Tetragonal Fe5RhCu2 from first principles

Fe5RhCu2 was derived from Fe5RhPt2 (I4/mmm) by replacing Pt by Cu.

PBEsol: plane-wave DFT (Quantum ESPRESSO), gave the structure
MACE-MPA-0: machine-learned potential, relaxed for itself
r2SCAN: meta-GGA DFT (VASP), at the PBEsol geometry

Computing times, on virtual CPUs of a shared Intel Xeon server
Method | k-points | One run
PBEsol (Quantum ESPRESSO) | 10×10×10 | 5 min on 16 CPUs
r2SCAN (VASP) | 10×10×10 | not given
MACE-MPA-0 | n/a | under 1 s on 1 CPU
PBEsol+DMFT (w2dynamics) | 10×10×10 | not given
One run is the wall time to compute the 8-atom cell from scratch, at fixed geometry with those k-points, plus any analysis of its bands, orbitals and charges, which differs between methods. DMFT's k-points and times are for primitive cells, which can have fewer atoms, and one run covers its bands and all the iterations of its loop.

The density of states is a broadened average over interpolated bands, and can be 20% or more from the value at the Fermi level itself. The spins were started parallel, and another order may lie lower.

The crystal is tetragonal (I4/mmm). Its primitive cell in JSON:
{"lattice_angstrom": [[2.5343, -2.5343, 3.6262], [-2.5343, 2.5343, 3.6262], [-2.5343, -2.5343, -3.6262]], "species": ["Fe", "Fe", "Fe", "Fe", "Fe", "Rh", "Cu", "Cu"], "fractional": [[0.0, 0.0, 0.0], [0.5, 0.5, 0.5], [0.5, 0.0, 0.0], [0.0, 0.0, 0.5], [0.0, 0.5, 0.0], [0.5, 0.5, 0.0], [0.5, 0.0, 0.5], [0.0, 0.5, 0.5]]}

Property | Method and value
Formation energy (eV/atom) | PBEsol gives 0.100, MACE-MPA-0 gives 0.083
Spin moment per atom (μB) | PBEsol gives 1.70, r2SCAN gives 1.87
Volume per atom (Å³) | PBEsol gives 11.65, MACE-MPA-0 gives 12.43
Bulk modulus (GPa) | MACE-MPA-0 gives 164
Density of states at E_F (states/eV per atom) | PBEsol gives 0.92, r2SCAN gives 0.69

It has no band gap in PBEsol, and the states at the Fermi level are mainly Fe d. Dynamical mean-field theory (PBEsol+DMFT in w2dynamics; U = 9.4 eV and J = 0.98 eV on Cu d; U = 6.6 eV and J = 0.82 eV on Fe d; U = 4.5 eV and J = 0.67 eV on Rh d) describes the paramagnet at 600 K. Such results depend on U and J. The paramagnet is a bad metal, in which d electrons of Fe scatter too strongly to form quasiparticles, so it has no mass enhancement. It has unscreened d moments of up to 2.1 μB.

At 0 K, MACE-MPA-0 finds no imaginary vibration in a supercell of 64 atoms. In PBEsol it is unstable against its elements.